Computed properties of LuNiFeO4 (R3m)

The starting structure is that of LuFe2O4 (R-3m), with 1/2 of the Fe replaced by Ni in one ordered arrangement.

We optimised the atoms and lattice with plane-wave PBE in VASP, keeping the symmetry. For comparison we relaxed it with the machine-learned potential PET-OMat-S.

Computing times, on virtual CPUs of a shared server
Method | k-points | One run
PBE (VASP) | 13×13×13 | 3.4 min on 12 CPUs
PET-OMat-S | n/a | under 1 s on 1 CPU
One run is the wall time to compute the 7-atom cell from scratch, at fixed geometry with those k-points, plus any analysis of its bands, orbitals and charges, which differs between methods.

The density of states is a broadened average over interpolated bands, and can be 20% or more from the value at the Fermi level itself. PBE often misses the gap of magnetic compounds like this one. PBE (VASP): With the Lu_3 pseudopotential, Lu's bonds to O and F come out up to about 1% shorter than in all-electron runs with the same functional, and volumes up to 4% smaller. The spins were started parallel, and another order may lie lower.

The crystal is trigonal (R3m). Its primitive cell in fractional coordinates:
a, b, c = 3.419, 3.419, 8.401 Å; α, β, γ = 90°, 101.74°, 120°
O 0.5891 0.2945 0.8836
O 0.4231 0.7115 0.1346
O 0.2484 0.1242 0.3727
O 0.7303 0.8651 0.5954
Fe 0.5772 0.7886 0.3659
Ni 0.4284 0.2142 0.6425
Lu 0.0035 0.0018 0.0053

At 0 K, PET-OMat-S finds no imaginary vibration in a supercell of 28 atoms.

Property | PBE | PET-OMat-S
Formation energy (eV/atom) | −1.887 | n/a
Spin moment per atom (μB) | 0.70 | n/a
Volume per atom (Å³) | 11.81 | 12.30
Bulk modulus (GPa) | n/a | 151
Density of states at E_F (states/eV per atom) | 0.64 | n/a

It has no band gap in PBE, and the states at the Fermi level are mainly Fe d and Ni d. In Quantum ESPRESSO, PBE gives a density of states at E_F of 0.75 states/eV per atom.